Relaxed structures: In2O3

In In2O3, one In atom in 16 (site 2 of 2) was replaced by Sn or Ce. All runs used one cell of 40 atoms, in which the atoms and the lattice relaxed.

Sn substituting for In (site 2 of 2) in In2O3 (Ia-3), 1 in 16, relaxed in PBEsol:
{"group": "R-3", "cell": {"a": 14.38, "c": 8.841}, "sites": [["In", "9d", 0, 0.5, 0.5], ["In", "18f", 0.0121, 0.7724, 0.522], ["In", "18f", 0.0715, 0.1772, 0.1437], ["O", "18f", 0.0009, 0.2712, 0.2377], ["O", "18f", 0.0104, 0.4828, 0.2532], ["O", "18f", 0.0635, 0.1647, 0.8922], ["O", "18f", 0.0703, 0.923, 0.3836], ["Sn", "3b", 0, 0, 0.5]]}

Sn substituting for In (site 2 of 2) in In2O3 (Ia-3), 1 in 16, relaxed in r2SCAN:
{"group": "R-3", "cell": {"a": 14.374, "c": 8.834}, "sites": [["In", "9d", 0, 0.5, 0.5], ["In", "18f", 0.0122, 0.7724, 0.5219], ["In", "18f", 0.0715, 0.1772, 0.1438], ["O", "18f", 0.0009, 0.2713, 0.2379], ["O", "18f", 0.0105, 0.4827, 0.2531], ["O", "18f", 0.0635, 0.1647, 0.8921], ["O", "18f", 0.0701, 0.9233, 0.3836], ["Sn", "3b", 0, 0, 0.5]]}

Ce substituting for In (site 2 of 2) in In2O3 (Ia-3), 1 in 16, spin-polarized, relaxed in PBEsol:
{"group": "R-3", "cell": {"a": 14.48, "c": 8.855}, "sites": [["Ce", "3a", 0, 0, 0], ["In", "9e", 0, 0.5, 0], ["In", "18f", 0.01, 0.7682, 0.0237], ["In", "18f", 0.0727, 0.1789, 0.6411], ["O", "18f", 0.001, 0.7292, 0.2651], ["O", "18f", 0.0102, 0.4837, 0.7551], ["O", "18f", 0.0638, 0.1638, 0.3908], ["O", "18f", 0.074, 0.9145, 0.8805]]}

Ce substituting for In (site 2 of 2) in In2O3 (Ia-3), 1 in 16, spin-polarized, relaxed in r2SCAN (doubtful):
{"group": "R-3", "cell": {"a": 14.488, "c": 8.827}, "sites": [["Ce", "3a", 0, 0, 0], ["In", "9e", 0, 0.5, 0], ["In", "18f", 0.0092, 0.7676, 0.0242], ["In", "18f", 0.073, 0.1793, 0.6411], ["O", "18f", 0.0017, 0.7285, 0.2666], ["O", "18f", 0.0093, 0.4832, 0.7565], ["O", "18f", 0.0638, 0.163, 0.3898], ["O", "18f", 0.0764, 0.9116, 0.8797]]}
